Crystal record: MoGeAs (P3212)

MoGeAs was modelled from TaSi2 (P6222) by replacing 50% of the Si by Ge in an ordered pattern, then replacing Ta by Mo, then replacing Si by As.

Method
Structure relaxed by r2SCAN in our DFT code. Relaxed separately: the hybrid HSE06 (our DFT code) and PBEsol (our DFT code).

Computing times, on virtual CPUs of a shared AMD EPYC server
Method | k-points | One run
r2SCAN (our DFT code) | 7×7×5 | 64 s on 1 CPU
r2SCAN (VASP) | 7×7×5 | not given
PBEsol (our DFT code) | 7×7×5 | 29 s on 1 CPU
r2SCAN+rVV10 (VASP) | 7×7×5 | not given
HSE06 (our DFT code) | 7×7×5 | 63 s on 6 CPUs
One run is the wall time to compute the 9-atom cell from scratch, at fixed geometry with those k-points, plus any analysis of its bands, orbitals and charges, which differs between methods.

r2SCAN: This metal's phonons change too much with the k-mesh or smearing to give. HSE06 tends to make a metal's bands too wide and its moments too large, so a GGA is often nearer to measurement. The density of states is a broadened average over interpolated bands, and can be 20% or more from the value at the Fermi level itself.

Structure
The crystal is trigonal (P3212). Its primitive cell in fractional coordinates:
a, b, c = 4.835, 4.835, 6.955 Å; α, β, γ = 90°, 90°, 120°
As 0.1629 0.3259 0
As 0.6741 0.8371 0.6667
As 0.1629 0.8371 0.3333
Ge 0.8331 0.1669 0.3333
Ge 0.8331 0.6663 0
Ge 0.3337 0.1669 0.6667
Mo 0.4989 0.9978 0
Mo 0.4989 0.5011 0.3333
Mo 0.0022 0.5011 0.6667

Properties
Formation energy (eV/atom): r2SCAN gives 0.144, HSE06 gives 0.102, PBEsol gives −0.004
Volume per atom (Å³): r2SCAN gives 15.64, HSE06 gives 15.37, PBEsol gives 15.36
Density of states at E_F (states/eV per atom): r2SCAN gives 0.66, HSE06 gives 0.49, PBEsol gives 0.70

It has no band gap in r2SCAN, and the states at the Fermi level are mainly Mo d. It has none in HSE06 either.

Stability
At 0 K, r2SCAN finds it unstable, with imaginary vibration at the zone centre (down to 96i cm⁻¹). In r2SCAN it is unstable against its elements.